Relaxed structures: MnRu2Li

Hydrostatic pressure was applied to MnRu2Li. The atoms and the lattice relaxed at each pressure.

MnRu2Li (R-3m), spin-polarized, relaxed in PBEsol (VASP):
{"group": "R-3m", "cell": {"a": 4.063, "c": 9.933}, "sites": [["Li", "3b", 0, 0, 0.5], ["Mn", "3a", 0, 0, 0], ["Ru", "6c", 0, 0, 0.2499]]}

MnRu2Li (R-3m), at 3 GPa, spin-polarized, relaxed in PBEsol (VASP):
{"group": "R-3m", "cell": {"a": 4.044, "c": 9.888}, "sites": [["Li", "3b", 0, 0, 0.5], ["Mn", "3a", 0, 0, 0], ["Ru", "6c", 0, 0, 0.2499]]}

MnRu2Li (R-3m), at 6 GPa, spin-polarized, relaxed in PBEsol (VASP):
{"group": "R-3m", "cell": {"a": 4.027, "c": 9.845}, "sites": [["Li", "3b", 0, 0, 0.5], ["Mn", "3a", 0, 0, 0], ["Ru", "6c", 0, 0, 0.2499]]}

MnRu2Li (R-3m), at 9 GPa, spin-polarized, relaxed in PBEsol (VASP):
{"group": "R-3m", "cell": {"a": 4.011, "c": 9.806}, "sites": [["Li", "3b", 0, 0, 0.5], ["Mn", "3a", 0, 0, 0], ["Ru", "6c", 0, 0, 0.2499]]}

MnRu2Li (R-3m), at 12 GPa, spin-polarized, relaxed in PBEsol (VASP):
{"group": "R-3m", "cell": {"a": 3.995, "c": 9.769}, "sites": [["Li", "3b", 0, 0, 0.5], ["Mn", "3a", 0, 0, 0], ["Ru", "6c", 0, 0, 0.2499]]}
